La2HfN2S2 (I4/mmm)

The starting structure is a calculated one from the Alexandria database (agm004542551).

The geometry is from PBEsol (VASP, 520 eV cutoff) under symmetry constraints. Single-point runs followed with the hybrid HSE06 (VASP) and PBEsol+SOC (VASP). Values from the machine-learned potential MACE-MPA-0 follow a separate relaxation.

Computing times, on virtual CPUs of a shared Intel Xeon server
Method | k-points | One run
PBEsol (VASP) | 9×9×9 | 2.1 min on 2 CPUs
PBEsol+SOC (VASP) | 9×9×9 | 5.3 min on 4 CPUs
TASK (VASP) | 9×9×9 | 7.7 min on 1 CPU
r2SCAN (VASP) | 9×9×9 | 9 min on 1 CPU
HSE06 (VASP) | 8×8×8 | 22 min on 16 CPUs
B3PW91 (VASP) | 4×4×4 | 5.1 min on 16 CPUs
RPA@r2SCAN (VASP) | n/a | 83 min on 16 CPUs
MACE-MPA-0 | n/a | under 1 s on 1 CPU
One run is the wall time to compute the 7-atom cell from scratch, at fixed geometry with those k-points, plus any analysis of its bands, orbitals and charges, which differs between methods. HSE06 (VASP) takes its exact exchange from every second k-point along each axis. Semilocal runs correct the energies, forces and stresses of B3PW91 (VASP) for a coarse k-mesh, and a single run's time leaves them out. The RPA's time for a cell covers about twenty starts of its program, on the primitive cell and several k-meshes, which count as one run.

A machine-learned potential finds that this structure, once disturbed, distorts and gains at least 27 meV per atom. The formation energy's elemental references include the S8 molecule.

data_La2HfN2S2
_symmetry_space_group_name_H-M 'I4/mmm'
_symmetry_Int_Tables_number 139
_cell_length_a 4.211
_cell_length_b 4.211
_cell_length_c 14.477
_cell_angle_alpha 90
_cell_angle_beta 90
_cell_angle_gamma 90
loop_
_atom_site_label
_atom_site_fract_x
_atom_site_fract_y
_atom_site_fract_z
N1 0 0.5 0
S1 0 0 0.1778
La1 0 0 0.381
Hf1 0 0 0

At 0 K, MACE-MPA-0 finds it unstable, with imaginary vibration in a supercell of 28 atoms (down to 168i cm⁻¹). The RPA's numerical error is about 5 meV per atom in a crystal with a clear gap and 15 in one without, or at times three times that, so it doesn't resolve smaller differences. In RPA@r2SCAN (VASP), at the PBEsol geometry and so with some strain energy, this crystal's formation energy from the elements is −2.089 eV/atom.

Property | Method and value
Band gap (eV) | PBEsol gives 0.71, HSE06 gives 1.81, PBEsol+SOC gives 0.54
Formation energy (eV/atom) | PBEsol gives −2.018, MACE-MPA-0 gives −1.946
Volume per atom (Å³) | PBEsol gives 18.34, MACE-MPA-0 gives 18.79
Bulk modulus (GPa) | MACE-MPA-0 gives 99
Harmonic-mean hole mass (m_e) | PBEsol+SOC gives 0.29

In PBEsol the gap is direct; the valence edge is mainly N p; the conduction edge is mainly Hf d and La d.